Relaxed structures: V2MoTe6

Sheets with different numbers of layers were taken from layered V2MoTe6, stacked as in the bulk. Each sheet stands free in vacuum, and its atoms and in-plane lattice relaxed.

A sheet of V2MoTe6 (C2/m), 1 layer, relaxed in r2SCAN+D3(BJ):
9
Lattice="3.5339 0 0 -1.7669 9.1924 0 0 0 16.8463" pbc="T T F"
Te 0 2.021 6.492
Te 0 8.193 6.553
Te 1.767 5.124 7.032
V 1.767 2.623 8.332
Mo 0 0 8.423
V 0 6.57 8.515
Te 0 4.068 9.815
Te 1.767 0.999 10.293
Te 1.767 7.172 10.354

A sheet of V2MoTe6 (C2/m), 1 layer, relaxed in rVV10:
9
Lattice="3.5739 0 0 -1.787 9.2994 0 0 0 16.8463" pbc="T T F"
Te 0 2.054 6.457
Te 0 8.295 6.511
Te 1.787 5.191 6.993
V 1.787 2.646 8.334
Mo 0 0 8.423
V 0 6.654 8.513
Te 0 4.109 9.853
Te 1.787 1.005 10.335
Te 1.787 7.245 10.389

A sheet of V2MoTe6 (C2/m), 2 layers, relaxed in r2SCAN+D3(BJ):
18
Lattice="3.5411 0 0 -1.7705 9.2256 0 0 0 23.7913" pbc="T T F"
Te 0 2.042 6.527
Te 0 8.228 6.571
Te 1.771 5.141 7.08
Mo 0 0.02 8.436
V 1.771 2.632 8.379
V 0 6.611 8.536
Te 0 4.102 9.822
Te 1.771 0.986 10.314
Te 1.771 7.237 10.351
Te 0 6.041 13.441
Te 1.771 3.066 13.477
Te 1.771 9.175 13.969
V 1.771 6.667 15.255
V 1.771 1.42 15.413
Mo 0 4.032 15.355
Te 0 8.136 16.711
Te 1.771 5.049 17.22
Te 0 2.01 17.264

A sheet of V2MoTe6 (C2/m), 2 layers, relaxed in rVV10:
18
Lattice="3.5902 0 0 -1.7951 9.3499 0 0 0 23.7913" pbc="T T F"
Te 0 2.066 6.443
Te 0 8.338 6.486
Te 1.795 5.208 7.001
V 1.795 2.648 8.329
Mo 0 0.012 8.391
V 0 6.7 8.488
Te 0 4.143 9.805
Te 1.795 0.989 10.31
Te 1.795 7.316 10.339
Te 1.795 3.118 13.481
Te 0 6.14 13.452
Te 1.795 9.314 13.986
V 1.795 6.757 15.303
Mo 0 4.095 15.4
V 1.795 1.458 15.462
Te 0 8.248 16.79
Te 0 2.041 17.348
Te 1.795 5.119 17.305
